Relaxed structures: NaAuPbSe2

In NaAuPbSe2, one Pb atom in 6 was replaced by In, Sb or Tl. All runs used one cell of 30 atoms, in which the atoms and the lattice relaxed.

NaAuPbSe2 (P-1), relaxed in r2SCAN:
{"group": "P-1", "cell": {"a": 4.897, "b": 7.325, "c": 7.862, "alpha": 101.31, "beta": 90.0, "gamma": 90.0}, "sites": [["Au", "1a", 0, 0, 0], ["Au", "1b", 0, 0, 0.5], ["Na", "2i", 0.4892, 0.0002, 0.75], ["Pb", "2i", 0.1526, 0.5002, 0.25], ["Se", "2i", 0.2755, 0.2803, 0.5468], ["Se", "2i", 0.2756, 0.7197, 0.9527]]}

NaAuPbSe2 (P-1), relaxed in PBEsol:
{"group": "P-1", "cell": {"a": 4.801, "b": 7.215, "c": 7.871, "alpha": 78.53, "beta": 89.99, "gamma": 89.98}, "sites": [["Au", "1a", 0, 0, 0], ["Au", "1b", 0, 0, 0.5], ["Na", "2i", 0.4891, 0.9999, 0.75], ["Pb", "2i", 0.1618, 0.4999, 0.2499], ["Se", "2i", 0.2793, 0.7161, 0.5461], ["Se", "2i", 0.2794, 0.2838, 0.9536]]}

In substituting for Pb in NaAuPbSe2 (P-1), 1 in 6, relaxed in r2SCAN:
30
Lattice="7.3067 -4.8664 0.0259 -1.5195 4.875 7.6772 -7.3185 -9.7499 -0.0337" pbc="T T T"
Au 0.028 -9.721 0.019
Au -0.02 -4.891 0.016
Se 2.048 -1.31 0.22
Se 1.997 -11.081 0.386
Se 1.962 -6.238 0.385
Na -0.391 -12.13 1.903
Pb -4.04 -8.986 1.873
Pb 3.267 -4.118 1.908
Na -0.365 -2.372 1.878
Na -0.402 -7.266 1.958
Pb -4.05 -4.12 1.953
Se -2.721 -1.329 3.447
Se 4.542 -1.35 3.476
Se -2.832 -6.23 3.6
Au -0.803 -9.753 3.832
Au -0.723 0.002 3.808
Au -0.825 -4.891 3.864
Se -6.08 -8.377 4.166
Se 1.169 -3.542 4.182
Se 1.206 -8.475 4.263
Na -1.146 2.364 5.729
Na -1.129 -7.341 5.783
In -4.774 -5.572 5.779
Pb 2.508 -5.615 5.758
Na -1.144 -2.46 5.751
Pb 2.512 -0.73 5.759
Se -3.504 -8.39 7.296
Se -3.492 -3.547 7.286
Se -3.507 1.342 7.3
Au -1.51 -9.74 7.621

In substituting for Pb in NaAuPbSe2 (P-1), 1 in 6, relaxed in PBEsol:
30
Lattice="7.2032 -4.767 -0.0013 -1.5288 4.7721 7.6829 -7.2103 -9.5437 -0.0037" pbc="T T T"
Au 0.05 -9.512 0.015
Au -0.028 -4.796 0.027
Se 2.023 -1.291 0.21
Se 2.015 -10.863 0.374
Se 1.956 -6.133 0.371
Na -0.388 -11.862 1.902
Pb -3.983 -8.748 1.892
Pb 3.2 -3.976 1.889
Na -0.365 -2.321 1.883
Na -0.4 -7.13 1.964
Pb -3.984 -3.986 1.979
Se -2.709 -1.298 3.456
Se 4.422 -1.348 3.471
Se -2.822 -6.13 3.615
Au -0.816 -9.556 3.845
Au -0.707 0.016 3.805
Au -0.825 -4.787 3.858
Se -5.964 -8.156 4.188
Se 1.167 -3.452 4.175
Se 1.205 -8.313 4.271
Pb 2.459 -5.553 5.745
Na -1.152 -2.405 5.747
Na -1.167 2.304 5.739
Na -1.113 -7.187 5.789
In -4.724 -5.543 5.806
Pb 2.445 -0.752 5.752
Se -3.521 -8.169 7.31
Se -3.492 -3.477 7.29
Se -3.52 1.328 7.325
Au -1.536 -9.524 7.632

Sb substituting for Pb in NaAuPbSe2 (P-1), 1 in 6, relaxed in r2SCAN:
30
Lattice="7.2603 -4.9161 -0.0429 -1.573 4.9408 7.7779 -7.2055 -9.75 -0.0435" pbc="T T T"
Au -0.036 -4.925 0.017
Se -5.119 -11.014 0.167
Se 2 -11.097 0.3
Se 1.933 -6.3 0.339
Na -0.367 -12.144 1.88
Na -0.399 -7.366 1.902
Pb 3.232 -4.151 1.867
Pb -3.956 -4.093 1.909
Na -0.346 -2.299 1.898
Pb -4.002 -8.954 1.952
Se -2.727 -6.239 3.475
Se 4.481 -1.355 3.527
Se -2.736 -1.306 3.508
Au -0.731 -4.896 3.796
Au -0.755 -9.76 3.884
Au -0.748 0.04 3.872
Se -6.003 -8.315 4.217
Se 1.202 -3.482 4.178
Se 1.276 -8.514 4.348
Na -1.159 -7.305 5.78
Sb -4.748 -5.593 5.763
Pb 2.478 -5.594 5.768
Na -1.154 -2.48 5.767
Pb 2.453 -0.727 5.8
Na -1.15 2.403 5.849
Se -3.598 -3.58 7.271
Se -3.482 -8.358 7.35
Se -3.536 1.445 7.432
Au -1.474 -9.697 7.643
Au -1.567 -4.835 7.712

Sb substituting for Pb in NaAuPbSe2 (P-1), 1 in 6, relaxed in PBEsol:
30
Lattice="7.1437 -4.8131 -0.0666 -1.5757 4.8335 7.7769 -7.096 -9.5554 -0.008" pbc="T T T"
Au -0.057 -4.831 0.035
Se -5.033 -10.819 0.172
Se 2.021 -10.897 0.304
Se 1.918 -6.189 0.333
Na -0.373 -11.89 1.88
Na -0.41 -7.222 1.927
Pb 3.162 -4.008 1.854
Na -0.345 -2.246 1.893
Pb -3.948 -8.739 1.954
Pb -3.917 -3.956 1.953
Se -2.745 -6.128 3.542
Se 4.343 -1.363 3.513
Se -2.716 -1.282 3.518
Au -0.748 -4.79 3.813
Au -0.783 -9.584 3.893
Au -0.729 0.049 3.876
Se -5.884 -8.099 4.233
Se 1.194 -3.398 4.165
Se 1.254 -8.36 4.335
Na -1.118 -7.162 5.788
Sb -4.674 -5.581 5.793
Pb 2.428 -5.532 5.763
Na -1.162 -2.428 5.773
Pb 2.377 -0.748 5.784
Na -1.181 2.329 5.846
Se -3.577 -3.517 7.286
Se -3.493 -8.147 7.356
Se -3.547 1.433 7.45
Au -1.494 -9.495 7.626
Au -1.543 -4.749 7.718

Tl substituting for Pb in NaAuPbSe2 (P-1), 1 in 6, relaxed in r2SCAN:
30
Lattice="7.3069 -4.9019 0.0225 -1.5353 4.8929 7.6976 -7.3027 -9.7978 -0.0086" pbc="T T T"
Au 0.007 -0.038 0.023
Au 0.029 -9.757 0.053
Se 1.977 -11.159 0.383
Se 1.995 -6.24 0.35
Se 1.985 -1.39 0.363
Na -0.36 -12.209 1.939
Pb -4.008 -9.074 1.902
Na -0.364 -7.228 1.932
Pb -4.064 -4.163 1.95
Pb 3.273 -4.159 1.934
Na -0.405 -2.434 1.932
Se -2.789 -6.281 3.522
Se 4.574 -1.371 3.48
Se -2.742 -1.346 3.483
Au -0.785 -9.764 3.807
Au -0.814 -4.929 3.876
Au -0.748 -0.011 3.851
Se -6.067 -8.466 4.198
Se 1.17 -8.393 4.174
Se 1.176 -3.59 4.224
Na -1.115 2.418 5.747
Na -1.178 -7.412 5.806
Pb 2.503 -5.676 5.799
Tl -4.805 -5.615 5.786
Na -1.162 -2.503 5.776
Pb 2.511 -0.774 5.774
Se -3.507 1.345 7.315
Se -3.502 -8.497 7.364
Se -3.468 -3.491 7.412
Au -1.517 0.007 7.664

Tl substituting for Pb in NaAuPbSe2 (P-1), 1 in 6, relaxed in PBEsol:
30
Lattice="7.1977 -4.8036 -0.0009 -1.5384 4.7927 7.708 -7.1891 -9.5945 0.0153" pbc="T T T"
Au -0.005 -0.034 0.031
Au 0.042 -9.558 0.06
Se 1.989 -6.141 0.337
Se 1.979 -1.372 0.347
Se 1.988 -10.95 0.377
Na -0.358 -11.957 1.943
Pb -3.956 -8.835 1.921
Na -0.368 -7.079 1.932
Pb 3.21 -4.029 1.919
Na -0.399 -2.386 1.939
Pb -3.994 -4.028 1.964
Se -2.786 -6.172 3.543
Se 4.458 -1.365 3.47
Se -2.735 -1.329 3.498
Au -0.792 -9.559 3.804
Au -0.81 -4.832 3.884
Au -0.741 -0.007 3.856
Se -5.952 -8.264 4.216
Se 1.17 -8.215 4.179
Se 1.177 -3.502 4.223
Na -1.175 -7.259 5.821
Pb 2.453 -5.61 5.796
Tl -4.756 -5.539 5.804
Na -1.164 -2.457 5.779
Pb 2.453 -0.803 5.769
Na -1.12 2.377 5.751
Se -3.502 1.339 7.338
Se -3.505 -8.297 7.386
Se -3.465 -3.419 7.42
Au -1.517 0.004 7.667
